Relaxed structures: Y4HfZrO10

In Y4HfZrO10, one Y atom in 8 (site 1 of 2) was replaced by Ca or Sc. All runs used one cell of 32 atoms, in which the atoms and the lattice relaxed.

Ca substituting for Y (site 1 of 2) in Y4HfZrO10 (Amm2), 1 in 8, relaxed in PBE (VASP):
32
Lattice="-2.0659 -5.6247 0.0017 8.2649 -0.0005 -0.0002 -0.0003 -0.0032 10.9028" pbc="T T T"
Hf 2.054 -3.615 0.005
Hf 6.211 -3.595 0.012
O 2.045 -5.096 1.397
O 6.216 -5.034 1.401
O 2.104 -2.411 1.755
O 6.16 -2.374 1.752
Ca 0.007 -1.568 1.986
Y 4.125 -1.588 1.985
Y 2.056 -4.042 3.42
Y 6.208 -4.04 3.424
O 0.002 -3.306 3.728
O 4.131 -3.28 3.669
O 4.133 -0.543 4.014
O -0.002 -0.502 4.105
Zr 0.003 -2.004 5.443
Zr 4.13 -1.997 5.445
O 2.075 -2.682 5.46
O 6.19 -2.681 5.464
O 0.007 -0.54 6.909
O 4.127 -0.537 6.876
O 0.001 -3.272 7.262
O 4.132 -3.272 7.251
Y 2.067 -4.046 7.467
Y 6.199 -4.044 7.465
Y 0.001 -1.58 8.929
Y 4.132 -1.573 8.908
O 2.069 -2.344 9.134
O 6.196 -2.341 9.12
O 2.084 -5.079 9.475
O 6.183 -5.078 9.491
O 0.004 -3.02 10.844
O 4.129 -2.967 10.871

Sc substituting for Y (site 1 of 2) in Y4HfZrO10 (Amm2), 1 in 8, relaxed in PBE (VASP):
32
Lattice="-2.0452 -5.5718 0.0128 8.191 -0.0037 0.0004 0.0005 -0.025 10.8754" pbc="T T T"
Hf 2.029 -3.564 0.031
Hf 6.162 -3.622 0.033
O -0.005 -2.957 0.035
O 4.102 -2.945 0.057
O 6.128 -5.158 1.398
O 2.074 -5.013 1.434
O 6.218 -2.321 1.786
O 1.974 -2.24 1.784
Sc -0.005 -1.58 2.047
Y 4.107 -1.549 1.999
Y 6.151 -4.064 3.391
Y 2.043 -4.001 3.426
O -0.008 -3.26 3.605
O 4.108 -3.25 3.621
O -0.004 -0.612 3.913
O 4.098 -0.531 4.02
O 2.049 -2.666 5.434
O 6.145 -2.696 5.429
Zr -0.007 -1.999 5.419
Zr 4.105 -1.984 5.438
O -0.018 -0.55 6.835
O 4.12 -0.554 6.882
O 0.002 -3.259 7.233
O 4.096 -3.257 7.245
Y 2.05 -4.025 7.469
Y 6.142 -4.031 7.457
Y -0.005 -1.568 8.904
Y 4.104 -1.563 8.908
O 2.05 -2.32 9.143
O 6.144 -2.348 9.156
O 2.035 -5.028 9.482
O 6.157 -5.044 9.451
